Relaxed structures: NbMoS4

Sheets with different numbers of (100) layers were taken from layered NbMoS4, stacked as in the bulk. Indices refer to the conventional cell of the ordered crystal (Pmma). On the hexagonal axes of the simpler crystal in which Nb and Mo aren't told apart, (100) is of the type {0001}. Each sheet stands free in vacuum, and its atoms and in-plane lattice relaxed.

A sheet of NbMoS4 (Pmma), 1 layer, relaxed in PBE+D3(BJ) (VASP):
6
Lattice="3.2451 0 0 0 5.6249 0 0 0 16.1372" pbc="T T F"
S 0 1.899 6.501
S 1.623 4.656 6.527
Nb 1.623 0.956 8.069
Mo 0 3.735 8.069
S 0 1.899 9.636
S 1.623 4.656 9.61

A sheet of NbMoS4 (Pmma), 2 layers, relaxed in PBE+D3(BJ) (VASP):
12
Lattice="3.2381 0 0 0 5.6145 0 0 0 22.0663" pbc="T T F"
S 0 1.894 6.474
S 1.619 4.645 6.501
Nb 1.619 0.951 8.046
Mo 0 3.726 8.049
S 0 1.892 9.611
S 1.619 4.648 9.584
S 1.619 0.966 12.483
S 0 3.722 12.455
Mo 0 1.888 14.017
Nb 1.619 4.664 14.02
S 1.619 0.97 15.565
S 0 3.72 15.592
